Relaxed structures: ZrPtSe2Te2

In ZrPtSe2Te2, every Pt atom was replaced by Sn or W. Each began in the structure of ZrPtSe2Te2, and the atoms and the lattice relaxed within its symmetry.

ZrSnSe2Te2 (P2/m), held on the lattice of ZrPtSe2Te2, relaxed in PBE+D3(BJ) (GPAW):
{"group": "P2/m", "cell": {"a": 6.077, "b": 3.796, "c": 6.715, "beta": 108.47}, "sites": [["Se", "2m", 0.2691, 0, 0.7398], ["Sn", "1a", 0, 0, 0], ["Te", "2n", 0.263, 0.5, 0.3107], ["Zr", "1e", 0.5, 0.5, 0]]}
